Computed properties of Cu2InGaW4O16 (C2)

This crystal was built from CuInW2O8 (C2/c) by replacing 50% of the In by Ga in an ordered pattern.

The geometry is from r2SCAN (VASP, 520 eV cutoff) under symmetry constraints. Single-point runs followed with the hybrid HSE03 (VASP). Values from PBEsol (Quantum ESPRESSO) follow a separate relaxation.

Computing times, on virtual CPUs of a shared Intel Xeon server
Method | k-points | One run
r2SCAN (VASP) | 3×3×4 | not given
PBEsol (Quantum ESPRESSO) | 3×3×4 | 6.1 min on 8 CPUs
MS2 (GPAW) | 3×3×4 | not given
HSE03 (VASP) | 2×2×2 | not given
One run is the wall time to compute the 24-atom cell from scratch, at fixed geometry with those k-points, plus any analysis of its bands, orbitals and charges, which differs between methods.

Spin-orbit coupling is left out of the properties listed below, though the crystal holds W.

Method | Band gap (eV) | Formation energy (eV/atom) | Volume per atom (Å³) | Harmonic-mean hole mass (m_e)
r2SCAN | 0.85 | −2.017 | 11.23 | 2.27
HSE03 | 1.40 | n/a | n/a | n/a
PBEsol | 0.75 | −1.863 | 11.09 | 1.72

In r2SCAN the gap is nearly direct; the valence edge is mainly Cu d; the conduction edge is mainly W d.

At 0 K, the machine-learned potential CHGNet 0.3.0 finds no imaginary vibration in a supercell of 48 atoms. Its r2SCAN energy of mixing from CuInW2O8 and CuGaW2O8 in the C2/c structure is +8 meV/atom.

data_Cu2InGaW4O16
_symmetry_space_group_name_H-M 'C2'
_symmetry_Int_Tables_number 5
_cell_length_a 9.425
_cell_length_b 11.544
_cell_length_c 4.957
_cell_angle_alpha 90
_cell_angle_beta 91.11
_cell_angle_gamma 90
loop_
_atom_site_label
_atom_site_fract_x
_atom_site_fract_y
_atom_site_fract_z
O1 0.3725 0.3171 0.1419
O2 0.1437 0.4517 0.3086
O3 0.1255 0.689 0.3502
O4 0.1148 0.3067 0.8524
O5 0.1183 0.1816 0.3273
O6 0.1342 0.0594 0.82
O7 0.3571 0.0513 0.192
O8 0.1453 0.9459 0.3201
Cu1 0 0.6574 0
Cu2 0 0.3384 0.5
Ga1 0 0.1644 0
In1 0 0.8335 0.5
W1 0.2474 0.089 0.5018
W2 0.2617 0.9115 0.0065